Relaxed structures from a DFT study of B on O's site in Ga2O3 (R-3c)

They can include metastable forms and reference structures, such as a clean host or a free molecule. Learned potentials proposed many of the starting structures, and made any amorphous part.

A periodic cell (BGa32O47, charge +4, atomic moments summing to 0.6 μB), relaxed in r2SCAN:
80
Lattice="-4.9855 -8.6352 0 -9.971 0 0 -4.9855 -2.8784 -8.9624" pbc="T T T"
Ga -9.916 -5.776 -8.943
Ga -12.418 -4.328 -8.672
Ga -9.889 -8.676 -8.644
Ga -14.899 -8.634 -8.635
Ga -7.419 -4.283 -8.635
O -8.897 -10.098 -7.872
O -16.659 -8.779 -7.862
O -6.477 -5.766 -7.881
O -11.629 -2.784 -7.881
O -13.932 -10.081 -7.833
O -11.616 -8.77 -7.816
O -9.193 -7.128 -7.81
O -14.143 -7.043 -7.841
O -11.455 -5.761 -7.794
O -9.125 -4.472 -7.781
O -14.144 -4.438 -7.811
O -6.697 -2.702 -7.843
Ga -4.964 -2.857 -7.23
Ga -12.433 -7.226 -6.983
Ga -7.431 -7.221 -7.014
Ga -9.924 -2.892 -7.005
Ga -17.367 -10.099 -6.441
Ga -12.459 -10.101 -6.441
Ga -14.92 -5.785 -6.431
Ga -9.992 -5.803 -6.27
O -5.886 -4.197 -5.695
O -15.652 -10.208 -5.594
O -8.199 -8.576 -5.582
O -13.153 -8.529 -5.595
O -15.913 -7.195 -5.61
O -8.237 -5.976 -5.6
O -13.196 -5.843 -5.58
O -10.692 -4.182 -5.565
O -8.422 -2.884 -5.587
O -10.921 -7.276 -5.55
O -5.442 -1.91 -5.538
Ga -14.905 -8.619 -4.795
Ga -7.606 -4.414 -4.811
Ga -12.48 -4.206 -4.817
Ga -9.901 -8.756 -4.724
B -5.483 -3.194 -4.719
Ga -12.395 -7.169 -4.174
Ga -7.451 -7.219 -4.185
Ga -9.97 -2.849 -4.178
O -4.32 -3.808 -3.97
O -6.504 -2.914 -3.6
O -11.416 -8.649 -3.368
O -14.137 -7.293 -3.369
O -6.707 -5.595 -3.369
O -11.745 -5.536 -3.352
O -8.937 -4.283 -3.351
O -9.195 -1.294 -3.359
O -6.402 -8.573 -3.344
O -9.173 -7.287 -3.349
O -11.721 -2.996 -3.33
O -4.109 -1.201 -3.255
Ga -9.944 -5.747 -2.554
Ga -7.482 -1.379 -2.583
Ga -5.016 -5.842 -2.525
Ga -4.872 -2.746 -2.495
Ga -2.348 -1.351 -2.534
Ga -14.889 -8.622 -1.942
Ga -9.863 -8.539 -1.916
Ga -7.504 -4.367 -1.929
Ga -12.28 -4.339 -1.856
O -5.65 -4.257 -1.35
O -13.435 -5.713 -1.189
O -3.353 -2.856 -1.238
O -8.137 -2.722 -1.176
O -5.794 -1.525 -1.201
O -13.147 -8.775 -1.121
O -8.146 -8.78 -1.067
O -10.686 -7.029 -1.138
O -5.682 -7.029 -1.091
O -8.409 -5.767 -1.093
O -10.601 -4.441 -1.109
O -10.905 -1.435 -1.097
Ga -12.395 -7.19 -0.324
Ga -7.44 -7.181 -0.279
Ga -9.895 -2.87 -0.29

A periodic cell (BGa32O47, charge +3), relaxed in r2SCAN:
80
Lattice="-4.9855 -8.6352 0 -9.971 0 0 -4.9855 -2.8784 -8.9624" pbc="T T T"
Ga -14.967 -8.632 -8.657
Ga -9.983 -8.65 -8.646
Ga -7.5 -4.371 -8.551
Ga -12.454 -4.344 -8.647
O -16.705 -8.771 -7.856
O -13.987 -10.069 -7.841
O -8.988 -10.13 -7.774
O -11.697 -8.799 -7.804
O -14.207 -7.075 -7.849
O -9.21 -7.087 -7.845
O -11.482 -5.779 -7.834
O -6.485 -5.782 -7.809
O -9.234 -4.478 -7.827
O -11.706 -2.771 -7.811
O -6.799 -2.759 -7.831
O -14.158 -4.429 -7.749
Ga -5.096 -2.903 -7.13
Ga -12.467 -7.228 -7.027
Ga -7.482 -7.224 -7.002
Ga -9.946 -2.884 -7.032
Ga -17.386 -10.068 -6.477
Ga -12.462 -10.088 -6.4
Ga -14.969 -5.812 -6.428
Ga -9.965 -5.784 -6.44
O -10.64 -10.297 -5.574
O -15.656 -10.195 -5.616
O -13.186 -8.542 -5.563
O -8.221 -8.536 -5.611
O -15.935 -7.225 -5.573
O -10.958 -7.2 -5.585
O -13.245 -5.974 -5.617
O -8.243 -5.94 -5.589
O -10.709 -4.207 -5.585
O -5.708 -4.197 -5.611
O -8.427 -2.918 -5.61
Ga -12.432 -4.515 -4.872
Ga -9.962 -8.63 -4.849
Ga -7.514 -4.39 -4.777
Ga -14.93 -8.635 -4.747
B -12.77 -2.4 -4.357
Ga -12.43 -7.266 -4.16
Ga -7.462 -7.225 -4.164
Ga -5.167 -3.03 -4.16
Ga -9.885 -2.877 -4.238
O -3.792 -1.651 -3.713
O -11.741 -2.76 -3.477
O -11.38 -8.73 -3.362
O -11.725 -5.606 -3.36
O -6.731 -5.633 -3.359
O -9.01 -4.333 -3.365
O -3.996 -4.342 -3.383
O -6.483 -8.625 -3.296
O -9.216 -7.432 -3.34
O -14.16 -7.344 -3.329
O -6.789 -3.034 -3.333
O -9.216 -1.325 -3.333
Ga -9.97 -5.76 -2.547
Ga -5.012 -5.8 -2.515
Ga -7.49 -1.458 -2.499
Ga -2.408 -1.305 -2.251
Ga -14.909 -8.62 -1.917
Ga -12.52 -4.396 -1.872
Ga -7.498 -4.335 -1.91
Ga -10.05 -8.541 -1.838
O -10.755 -4.408 -1.17
O -5.915 -1.461 -1.157
O -13.182 -8.784 -1.1
O -8.314 -8.766 -1.08
O -5.754 -7.089 -1.077
O -10.784 -7.007 -1.115
O -13.488 -5.803 -1.091
O -8.488 -5.774 -1.126
O -5.743 -4.465 -1.127
O -8.232 -2.751 -1.085
O -3.222 -2.759 -1.122
O -10.913 -1.396 -1.009
Ga -12.487 -7.209 -0.265
Ga -7.503 -7.184 -0.271
Ga -9.963 -2.904 -0.278
Ga -4.985 -2.909 -0.29

A periodic cell (BGa32O47, charge +2, atomic moments summing to 0.8 μB), relaxed in r2SCAN:
80
Lattice="-4.9855 -8.6352 0 -9.971 0 0 -4.9855 -2.8784 -8.9624" pbc="T T T"
Ga -14.984 -8.672 -8.664
Ga -9.993 -8.627 -8.693
Ga -12.491 -4.346 -8.695
Ga -7.518 -4.37 -8.592
O -8.925 -10.16 -7.961
O -16.817 -8.923 -7.87
O -11.746 -2.683 -7.931
O -14.024 -10.082 -7.813
O -11.699 -8.799 -7.822
O -14.237 -7.098 -7.826
O -9.219 -7.116 -7.814
O -11.507 -5.758 -7.844
O -6.519 -5.816 -7.796
O -14.179 -4.426 -7.782
O -9.265 -4.447 -7.814
O -6.766 -2.761 -7.832
B -17.49 -10.162 -7.468
Ga -5.059 -2.889 -7.084
Ga -12.478 -7.213 -7.029
Ga -10.006 -2.867 -6.959
Ga -7.506 -7.288 -6.945
Ga -12.475 -10.089 -6.41
Ga -14.98 -5.788 -6.407
Ga -9.979 -5.757 -6.419
O -10.643 -10.244 -5.629
O -13.211 -8.52 -5.593
O -15.949 -7.243 -5.588
O -10.973 -7.189 -5.605
O -13.242 -5.892 -5.599
O -8.248 -5.915 -5.586
O -10.747 -4.189 -5.592
O -5.699 -4.171 -5.594
O -8.441 -2.899 -5.585
O -15.683 -10.237 -5.495
O -8.248 -8.53 -5.482
Ga -12.638 -1.769 -5.382
Ga -14.935 -8.645 -4.751
Ga -10.015 -8.601 -4.771
Ga -7.485 -4.352 -4.78
Ga -12.505 -4.316 -4.782
Ga -12.474 -7.188 -4.218
Ga -7.498 -7.209 -4.143
Ga -9.936 -2.896 -4.145
Ga -5.056 -2.917 -4.129
O -11.49 -8.652 -3.367
O -6.738 -5.634 -3.362
O -4.021 -4.312 -3.359
O -6.755 -3.028 -3.352
O -4.177 -1.361 -3.395
O -6.522 -8.664 -3.325
O -14.194 -7.329 -3.338
O -9.236 -7.344 -3.334
O -11.731 -5.627 -3.345
O -8.993 -4.338 -3.341
O -11.677 -2.973 -3.285
O -9.219 -1.316 -3.332
Ga -5.021 -5.76 -2.555
Ga -9.975 -5.761 -2.545
Ga -7.494 -1.47 -2.548
Ga -2.486 -1.44 -2.395
Ga -15.011 -8.671 -1.954
Ga -9.955 -8.669 -1.96
Ga -12.469 -4.281 -1.956
Ga -7.507 -4.338 -1.916
O -13.257 -8.824 -1.163
O -10.711 -7.087 -1.159
O -13.487 -5.716 -1.165
O -8.26 -8.789 -1.086
O -5.748 -7.087 -1.103
O -8.476 -5.781 -1.101
O -10.766 -4.497 -1.078
O -5.762 -4.454 -1.117
O -8.268 -2.772 -1.097
O -3.274 -2.763 -1.074
O -5.983 -1.448 -1.133
O -10.96 -1.45 -1.037
Ga -12.497 -7.205 -0.82
Ga -7.501 -7.212 -0.283
Ga -9.997 -2.924 -0.268
Ga -5.019 -2.89 -0.274

A periodic cell (BGa32O47, atomic moments summing to 0.7 μB), relaxed in r2SCAN:
80
Lattice="-4.9855 -8.6352 0 -9.971 0 0 -4.9855 -2.8784 -8.9624" pbc="T T T"
Ga -14.936 -8.659 -8.671
Ga -9.977 -8.565 -8.736
Ga -12.376 -4.304 -8.692
Ga -7.434 -4.328 -8.69
O -9.022 -9.979 -8.004
O -11.566 -2.738 -7.989
O -13.951 -10.084 -7.867
O -16.662 -8.769 -7.853
O -11.699 -8.757 -7.87
O -14.182 -7.011 -7.881
O -9.152 -7.043 -7.878
O -11.439 -5.761 -7.851
O -6.385 -5.726 -7.859
O -9.157 -4.452 -7.876
O -6.725 -2.732 -7.882
O -13.826 -4.162 -7.332
Ga -5.066 -2.604 -7.057
Ga -12.44 -7.199 -7.023
Ga -7.421 -7.203 -7.031
Ga -9.941 -2.907 -7.02
Ga -9.914 -5.795 -6.45
Ga -17.458 -10.109 -6.439
Ga -12.509 -10.069 -6.443
Ga -14.918 -5.752 -6.377
B -13.336 -3.309 -6.097
O -15.674 -10.23 -5.619
O -10.779 -10.176 -5.602
O -13.224 -8.552 -5.613
O -8.212 -8.508 -5.628
O -15.908 -7.219 -5.612
O -10.909 -7.228 -5.627
O -13.207 -6.065 -5.583
O -8.186 -5.919 -5.625
O -10.579 -4.248 -5.591
O -5.797 -4.218 -5.613
O -8.428 -2.891 -5.612
Ga -14.944 -8.669 -4.788
Ga -9.937 -8.653 -4.796
Ga -12.379 -4.419 -4.788
Ga -7.491 -4.343 -4.772
Ga -12.45 -7.253 -4.202
Ga -7.45 -7.225 -4.21
Ga -4.968 -2.985 -4.242
Ga -9.948 -2.898 -4.21
O -4.194 -1.379 -3.452
O -11.454 -8.658 -3.37
O -6.475 -8.672 -3.375
O -14.183 -7.378 -3.359
O -9.183 -7.359 -3.378
O -11.684 -5.664 -3.397
O -6.721 -5.658 -3.362
O -6.711 -3.036 -3.358
O -9.19 -1.344 -3.355
O -4.021 -4.364 -3.309
O -8.967 -4.328 -3.339
O -11.649 -3.026 -3.324
Ga -9.953 -5.793 -2.561
Ga -4.983 -5.805 -2.556
Ga -7.45 -1.458 -2.561
Ga -2.482 -1.467 -2.573
Ga -14.927 -8.653 -1.957
Ga -9.953 -8.653 -1.969
Ga -12.472 -4.338 -1.993
Ga -7.457 -4.323 -1.951
O -8.205 -8.791 -1.168
O -10.701 -7.077 -1.165
O -5.753 -7.08 -1.17
O -13.419 -5.766 -1.171
O -5.927 -1.476 -1.177
O -13.197 -8.796 -1.116
O -8.449 -5.755 -1.127
O -10.742 -4.517 -1.147
O -5.731 -4.435 -1.122
O -3.195 -2.752 -1.132
O -8.231 -2.741 -1.062
O -10.868 -1.447 -1.064
Ga -9.995 -2.997 -0.394
Ga -12.444 -7.188 -0.328
Ga -7.47 -7.201 -0.333
Ga -4.937 -2.868 -0.314

A periodic cell (BGa32O47, charge -1), relaxed in r2SCAN:
80
Lattice="-4.9855 -8.6352 0 -9.971 0 0 -4.9855 -2.8784 -8.9624" pbc="T T T"
Ga -14.982 -8.646 -8.669
Ga -10.011 -8.611 -8.692
Ga -12.487 -4.319 -8.66
Ga -7.477 -4.317 -8.663
O -9.055 -10.036 -7.965
O -13.998 -10.089 -7.863
O -11.75 -8.748 -7.869
O -9.227 -7.057 -7.856
O -6.508 -5.769 -7.856
O -9.212 -4.454 -7.861
O -11.652 -2.766 -7.943
O -6.744 -2.733 -7.853
O -16.707 -8.77 -7.825
O -14.226 -7.066 -7.846
O -11.497 -5.754 -7.838
O -14.19 -4.409 -7.762
Ga -12.489 -7.194 -7.012
Ga -7.493 -7.187 -7.011
Ga -9.985 -2.911 -7.012
Ga -5.028 -2.757 -6.96
Ga -12.544 -10.062 -6.439
Ga -17.398 -10.04 -6.431
Ga -9.976 -5.789 -6.438
Ga -14.973 -5.739 -6.409
O -15.622 -10.184 -5.614
O -10.877 -10.145 -5.596
O -13.253 -8.504 -5.604
O -8.256 -8.452 -5.613
O -15.951 -7.2 -5.597
O -10.962 -7.214 -5.607
O -13.24 -5.96 -5.592
O -8.265 -5.912 -5.599
O -5.896 -4.273 -5.611
O -10.642 -4.232 -5.59
B -13.388 -2.887 -5.605
O -8.474 -2.889 -5.604
Ga -9.987 -8.678 -4.797
Ga -14.963 -8.623 -4.765
Ga -12.415 -4.369 -4.766
Ga -7.56 -4.348 -4.765
Ga -12.477 -7.225 -4.194
Ga -7.505 -7.219 -4.19
Ga -5.029 -3.027 -4.24
Ga -9.982 -2.867 -4.194
O -6.514 -8.662 -3.368
O -11.492 -8.645 -3.352
O -9.238 -7.348 -3.354
O -11.721 -5.642 -3.378
O -6.743 -3.042 -3.351
O -4.217 -1.374 -3.446
O -14.21 -7.353 -3.348
O -6.767 -5.661 -3.339
O -9.014 -4.326 -3.343
O -11.645 -3.012 -3.257
O -9.212 -1.322 -3.344
O -4.065 -4.379 -3.243
Ga -9.995 -5.771 -2.533
Ga -5.027 -5.801 -2.518
Ga -7.475 -1.461 -2.541
Ga -2.515 -1.463 -2.543
Ga -9.996 -8.636 -1.955
Ga -14.966 -8.661 -1.94
Ga -12.497 -4.327 -1.942
Ga -7.501 -4.329 -1.941
O -5.785 -7.087 -1.157
O -5.965 -1.465 -1.159
O -13.228 -8.794 -1.13
O -8.257 -8.778 -1.146
O -10.757 -7.067 -1.135
O -13.449 -5.769 -1.122
O -8.488 -5.768 -1.122
O -10.754 -4.474 -1.103
O -5.782 -4.451 -1.093
O -8.256 -2.762 -1.095
O -3.259 -2.748 -1.112
O -10.952 -1.436 -1.083
Ga -12.501 -7.212 -0.299
Ga -7.501 -7.207 -0.305
Ga -9.996 -2.9 -0.285
Ga -4.995 -2.876 -0.304

A periodic cell (BGa32O47, charge -1), relaxed in r2SCAN:
80
Lattice="-4.9855 -8.6352 0 -9.971 0 0 -4.9855 -2.8784 -8.9624" pbc="T T T"
Ga -14.969 -8.616 -8.658
Ga -10.004 -8.595 -8.677
Ga -7.451 -4.299 -8.655
Ga -12.507 -4.314 -8.641
O -9.042 -10.017 -7.956
O -13.989 -10.087 -7.882
O -11.747 -8.728 -7.883
O -9.225 -7.028 -7.866
O -6.508 -5.768 -7.863
O -11.486 -5.731 -7.851
O -9.197 -4.431 -7.878
O -11.671 -2.764 -7.904
O -16.687 -8.762 -7.8
O -14.207 -7.05 -7.844
O -14.211 -4.409 -7.777
O -6.715 -2.722 -7.849
Ga -12.473 -7.177 -7.014
Ga -7.494 -7.172 -7.014
Ga -9.972 -2.899 -7.01
Ga -4.918 -2.731 -6.863
Ga -12.534 -10.057 -6.466
Ga -17.372 -10.023 -6.401
Ga -9.984 -5.767 -6.446
Ga -14.958 -5.741 -6.427
O -15.58 -10.169 -5.615
O -10.914 -10.11 -5.597
O -13.229 -8.475 -5.612
O -8.247 -8.37 -5.634
O -15.929 -7.185 -5.594
O -10.955 -7.196 -5.61
O -13.216 -5.904 -5.604
O -8.284 -5.891 -5.601
O -5.912 -4.309 -5.602
O -10.664 -4.201 -5.611
O -8.467 -2.885 -5.605
B -3.47 -2.571 -5.257
Ga -9.971 -8.684 -4.828
Ga -14.931 -8.602 -4.766
Ga -7.59 -4.36 -4.773
Ga -12.455 -4.261 -4.829
Ga -12.438 -7.191 -4.204
Ga -7.488 -7.221 -4.195
Ga -5.1 -3.195 -4.23
Ga -9.963 -2.853 -4.194
O -3.912 -1.607 -3.893
O -6.48 -8.66 -3.377
O -11.697 -5.623 -3.384
O -11.415 -8.655 -3.339
O -14.165 -7.358 -3.346
O -9.229 -7.394 -3.336
O -6.761 -5.671 -3.331
O -8.996 -4.326 -3.348
O -6.748 -3.046 -3.339
O -9.174 -1.312 -3.34
O -4.078 -4.422 -3.213
O -11.551 -3.024 -3.186
Ga -2.469 -1.478 -2.561
Ga -5.021 -5.836 -2.493
Ga -9.984 -5.749 -2.537
Ga -7.445 -1.449 -2.533
Ga -12.477 -4.336 -1.958
Ga -14.933 -8.667 -1.944
Ga -10.026 -8.532 -1.865
Ga -7.49 -4.338 -1.93
O -8.259 -8.783 -1.202
O -5.764 -7.095 -1.159
O -3.248 -2.735 -1.151
O -5.905 -1.451 -1.203
O -13.194 -8.789 -1.119
O -10.778 -7.02 -1.101
O -13.436 -5.758 -1.103
O -8.481 -5.781 -1.127
O -10.729 -4.467 -1.085
O -5.779 -4.448 -1.08
O -8.233 -2.754 -1.097
O -10.944 -1.414 -1.079
Ga -12.515 -7.191 -0.254
Ga -7.475 -7.215 -0.304
Ga -9.985 -2.877 -0.289
Ga -4.969 -2.869 -0.314

A periodic cell (BGa32O47, charge -1, atomic moments summing to 1.5 μB), relaxed in r2SCAN:
80
Lattice="-4.9855 -8.6352 0 -9.971 0 0 -4.9855 -2.8784 -8.9624" pbc="T T T"
Ga -14.984 -8.654 -8.664
Ga -10.008 -8.6 -8.695
Ga -12.482 -4.325 -8.661
Ga -7.491 -4.318 -8.668
O -9.048 -10.025 -7.978
O -13.993 -10.092 -7.854
O -11.736 -8.765 -7.858
O -6.517 -5.763 -7.853
O -14.229 -4.478 -7.874
O -11.677 -2.757 -7.929
O -6.727 -2.747 -7.851
O -16.716 -8.759 -7.824
O -14.225 -7.088 -7.849
O -9.231 -7.05 -7.849
O -11.507 -5.763 -7.827
O -9.224 -4.445 -7.849
Ga -4.972 -2.821 -7.061
Ga -12.491 -7.217 -7.012
Ga -7.495 -7.171 -7.011
Ga -10.002 -2.894 -7.009
Ga -12.489 -10.095 -6.433
Ga -17.464 -10.007 -6.433
Ga -9.978 -5.777 -6.425
Ga -14.968 -5.749 -6.429
O -15.668 -10.197 -5.619
O -10.778 -10.185 -5.607
O -13.233 -8.545 -5.6
O -8.266 -8.416 -5.608
O -15.946 -7.197 -5.6
O -10.96 -7.218 -5.604
O -13.253 -6.003 -5.597
O -8.245 -5.873 -5.602
O -10.682 -4.224 -5.585
O -5.793 -4.229 -5.601
B -13.393 -2.892 -5.602
O -8.466 -2.89 -5.603
Ga -9.98 -8.665 -4.778
Ga -14.966 -8.639 -4.782
Ga -12.478 -4.412 -4.775
Ga -7.502 -4.319 -4.771
Ga -12.48 -7.241 -4.19
Ga -7.504 -7.199 -4.191
Ga -10 -2.888 -4.195
Ga -4.973 -2.954 -4.148
O -11.502 -8.652 -3.354
O -6.521 -8.653 -3.377
O -14.215 -7.362 -3.356
O -9.236 -7.323 -3.353
O -11.729 -5.652 -3.38
O -9.005 -4.324 -3.352
O -6.724 -3.027 -3.353
O -9.227 -1.331 -3.355
O -6.754 -5.645 -3.347
O -11.672 -3.018 -3.272
O -4.257 -1.298 -3.331
O -4.064 -4.385 -3.23
Ga -9.996 -5.76 -2.538
Ga -5.023 -5.811 -2.515
Ga -7.491 -1.462 -2.536
Ga -2.51 -1.454 -2.54
Ga -14.975 -8.662 -1.954
Ga -9.991 -8.64 -1.94
Ga -12.498 -4.323 -1.941
Ga -7.5 -4.334 -1.945
O -5.787 -7.086 -1.158
O -13.24 -8.792 -1.136
O -8.252 -8.768 -1.119
O -10.756 -7.069 -1.13
O -13.449 -5.768 -1.123
O -8.486 -5.768 -1.12
O -10.754 -4.472 -1.111
O -5.784 -4.45 -1.087
O -8.251 -2.771 -1.122
O -3.269 -2.748 -1.104
O -5.984 -1.458 -1.131
O -10.969 -1.441 -1.11
Ga -12.499 -7.212 -0.306
Ga -7.501 -7.202 -0.298
Ga -9.991 -2.897 -0.304
Ga -5.005 -2.872 -0.289

A periodic cell (BGa32O47, charge +1), relaxed in r2SCAN:
80
Lattice="-4.9855 -8.6352 0 -9.971 0 0 -4.9855 -2.8784 -8.9624" pbc="T T T"
Ga -15.002 -8.675 -8.661
Ga -9.989 -8.632 -8.699
Ga -12.483 -4.344 -8.708
Ga -7.517 -4.368 -8.593
O -8.946 -10.177 -8.072
O -11.736 -2.668 -8.019
O -16.84 -8.923 -7.892
O -14.029 -10.08 -7.813
O -11.701 -8.796 -7.824
O -14.236 -7.098 -7.823
O -9.223 -7.117 -7.807
O -11.508 -5.757 -7.841
O -6.522 -5.82 -7.792
O -14.169 -4.423 -7.784
O -9.268 -4.44 -7.812
O -6.767 -2.759 -7.83
B -17.534 -10.185 -7.423
Ga -5.041 -2.871 -7.099
Ga -12.477 -7.211 -7.022
Ga -10.034 -2.856 -6.961
Ga -7.508 -7.313 -6.935
Ga -12.466 -10.095 -6.412
Ga -14.982 -5.792 -6.407
Ga -9.978 -5.747 -6.41
O -10.62 -10.235 -5.644
O -13.208 -8.526 -5.595
O -15.944 -7.25 -5.586
O -10.971 -7.186 -5.604
O -13.247 -5.896 -5.594
O -8.242 -5.901 -5.588
O -10.757 -4.183 -5.597
O -5.697 -4.171 -5.607
O -8.433 -2.899 -5.586
O -15.67 -10.26 -5.466
Ga -12.661 -1.792 -5.515
O -8.252 -8.492 -5.432
Ga -10.012 -8.595 -4.75
Ga -12.554 -4.267 -4.78
Ga -7.472 -4.341 -4.78
Ga -14.936 -8.659 -4.746
Ga -12.475 -7.171 -4.214
Ga -7.499 -7.209 -4.13
Ga -9.95 -2.904 -4.137
Ga -4.995 -2.921 -4.139
O -11.493 -8.643 -3.378
O -11.728 -5.619 -3.35
O -6.734 -5.633 -3.362
O -6.727 -3.026 -3.365
O -6.511 -8.661 -3.311
O -14.196 -7.336 -3.347
O -9.234 -7.326 -3.317
O -8.985 -4.338 -3.34
O -4.039 -4.334 -3.302
O -9.214 -1.326 -3.333
O -4.205 -1.338 -3.345
O -11.644 -2.991 -3.215
Ga -7.484 -1.471 -2.568
Ga -9.982 -5.753 -2.54
Ga -5.022 -5.778 -2.541
Ga -2.488 -1.448 -2.415
Ga -9.954 -8.668 -1.952
Ga -15.006 -8.673 -1.949
Ga -12.47 -4.29 -1.949
Ga -7.502 -4.338 -1.921
O -13.245 -8.836 -1.199
O -10.71 -7.081 -1.174
O -13.48 -5.728 -1.171
O -8.256 -8.787 -1.078
O -5.767 -7.084 -1.123
O -8.474 -5.773 -1.096
O -10.763 -4.5 -1.066
O -5.771 -4.456 -1.099
O -8.267 -2.777 -1.101
O -3.272 -2.764 -1.06
O -5.981 -1.46 -1.138
O -10.956 -1.444 -1.024
Ga -12.492 -7.219 -0.76
Ga -7.505 -7.207 -0.283
Ga -9.997 -2.923 -0.267
Ga -5.015 -2.892 -0.269

A periodic cell (BGa32O47, charge +3), relaxed in r2SCAN:
80
Lattice="-4.9855 -8.6352 0 -9.971 0 0 -4.9855 -2.8784 -8.9624" pbc="T T T"
Ga -15.011 -8.701 -8.685
Ga -9.929 -8.658 -8.68
Ga -12.497 -4.279 -8.687
Ga -7.514 -4.36 -8.559
B -17.456 -10.097 -7.857
O -14.023 -10.088 -7.811
O -8.891 -10.11 -7.788
O -16.776 -8.894 -7.844
O -11.676 -8.806 -7.828
O -14.251 -7.107 -7.837
O -9.214 -7.11 -7.809
O -6.521 -5.82 -7.776
O -11.509 -5.727 -7.847
O -14.187 -4.41 -7.779
O -9.271 -4.436 -7.787
O -6.75 -2.756 -7.802
O -11.788 -2.67 -7.794
Ga -12.476 -7.211 -7.142
Ga -5.05 -2.888 -7.028
Ga -7.506 -7.291 -6.938
Ga -10.009 -2.857 -6.939
Ga -12.479 -10.096 -6.41
Ga -14.989 -5.789 -6.413
Ga -9.977 -5.757 -6.418
O -10.68 -10.229 -5.563
O -13.256 -8.521 -5.623
O -10.961 -7.223 -5.636
O -13.233 -5.86 -5.629
O -8.247 -5.942 -5.567
O -5.695 -4.167 -5.569
O -8.465 -2.896 -5.564
O -15.75 -10.256 -5.504
O -8.219 -8.597 -5.503
O -15.929 -7.242 -5.547
O -10.765 -4.223 -5.537
Ga -12.664 -1.79 -5.315
Ga -9.986 -8.601 -4.753
Ga -7.495 -4.358 -4.771
Ga -12.536 -4.293 -4.785
Ga -14.963 -8.692 -4.749
Ga -12.484 -7.194 -4.426
Ga -7.475 -7.209 -4.131
Ga -9.946 -2.92 -4.125
Ga -5.095 -2.908 -4.087
O -4.003 -4.295 -3.368
O -4.191 -1.356 -3.37
O -6.495 -8.659 -3.307
O -11.577 -8.573 -3.284
O -9.224 -7.376 -3.339
O -6.728 -5.631 -3.35
O -8.993 -4.356 -3.333
O -11.703 -3.002 -3.289
O -6.782 -3.026 -3.329
O -9.244 -1.311 -3.333
O -14.068 -7.29 -3.241
O -11.761 -5.773 -3.243
Ga -9.935 -5.781 -2.522
Ga -5.029 -5.723 -2.518
Ga -7.526 -1.487 -2.512
Ga -2.481 -1.441 -2.373
Ga -15.025 -8.695 -1.887
Ga -9.919 -8.674 -1.894
Ga -12.477 -4.257 -1.892
Ga -7.505 -4.333 -1.9
Ga -12.484 -7.192 -1.785
O -13.256 -8.777 -1.136
O -8.225 -8.784 -1.062
O -10.727 -7.113 -1.143
O -5.727 -7.086 -1.087
O -8.469 -5.785 -1.095
O -13.46 -5.726 -1.14
O -10.754 -4.494 -1.096
O -5.758 -4.452 -1.105
O -8.266 -2.759 -1.084
O -3.285 -2.742 -1.055
O -5.985 -1.436 -1.118
O -10.969 -1.478 -1.025
Ga -7.479 -7.2 -0.264
Ga -9.99 -2.934 -0.257
Ga -5.028 -2.888 -0.258

A periodic cell (BGa32O47, atomic moments summing to 0.8 μB), relaxed in r2SCAN:
80
Lattice="-4.9855 -8.6352 0 -9.971 0 0 -4.9855 -2.8784 -8.9624" pbc="T T T"
Ga -14.994 -8.677 -8.659
Ga -9.984 -8.629 -8.7
Ga -12.487 -4.347 -8.71
Ga -7.5 -4.361 -8.578
O -8.906 -10.149 -8.121
O -11.724 -2.676 -8.024
O -16.812 -8.908 -7.889
O -14.022 -10.088 -7.814
O -11.7 -8.79 -7.829
O -14.233 -7.108 -7.819
O -9.222 -7.116 -7.807
O -11.502 -5.76 -7.845
O -6.525 -5.831 -7.794
O -14.179 -4.461 -7.821
O -9.26 -4.442 -7.81
O -6.739 -2.753 -7.82
B -17.516 -10.175 -7.441
Ga -12.477 -7.211 -7.022
Ga -10.031 -2.858 -6.954
Ga -4.985 -2.868 -7.05
Ga -7.509 -7.319 -6.933
Ga -12.47 -10.097 -6.402
Ga -14.99 -5.793 -6.413
Ga -9.977 -5.749 -6.412
O -10.688 -10.193 -5.599
O -13.214 -8.512 -5.596
O -15.954 -7.256 -5.585
O -10.978 -7.177 -5.6
O -13.247 -5.884 -5.596
O -8.254 -5.918 -5.58
O -10.747 -4.189 -5.6
O -5.74 -4.216 -5.586
O -8.44 -2.905 -5.581
O -15.655 -10.263 -5.467
Ga -12.684 -1.825 -5.526
O -8.265 -8.502 -5.43
Ga -7.485 -4.353 -4.779
Ga -12.557 -4.238 -4.795
Ga -14.938 -8.66 -4.75
Ga -10.027 -8.592 -4.74
Ga -12.483 -7.159 -4.218
Ga -5.009 -2.916 -4.176
Ga -7.505 -7.222 -4.132
Ga -9.954 -2.899 -4.138
O -11.5 -8.626 -3.362
O -14.201 -7.331 -3.351
O -11.727 -5.612 -3.358
O -6.729 -3.032 -3.356
O -6.511 -8.662 -3.307
O -9.239 -7.326 -3.311
O -6.747 -5.647 -3.347
O -8.989 -4.339 -3.34
O -4.042 -4.32 -3.313
O -9.213 -1.322 -3.331
O -4.22 -1.344 -3.326
O -11.628 -2.993 -3.186
Ga -5.021 -5.769 -2.551
Ga -7.48 -1.473 -2.574
Ga -9.988 -5.753 -2.539
Ga -2.496 -1.449 -2.417
Ga -15.01 -8.674 -1.951
Ga -9.953 -8.672 -1.95
Ga -12.463 -4.28 -1.957
Ga -7.499 -4.343 -1.921
O -13.241 -8.84 -1.21
O -10.714 -7.082 -1.174
O -13.476 -5.712 -1.193
O -8.253 -8.785 -1.076
O -5.759 -7.078 -1.126
O -8.472 -5.781 -1.094
O -10.753 -4.504 -1.065
O -5.763 -4.456 -1.099
O -8.259 -2.784 -1.11
O -3.269 -2.762 -1.055
O -5.981 -1.458 -1.13
O -10.963 -1.442 -1.028
Ga -12.503 -7.211 -0.776
Ga -7.492 -7.213 -0.272
Ga -9.991 -2.922 -0.269
Ga -5.01 -2.888 -0.268
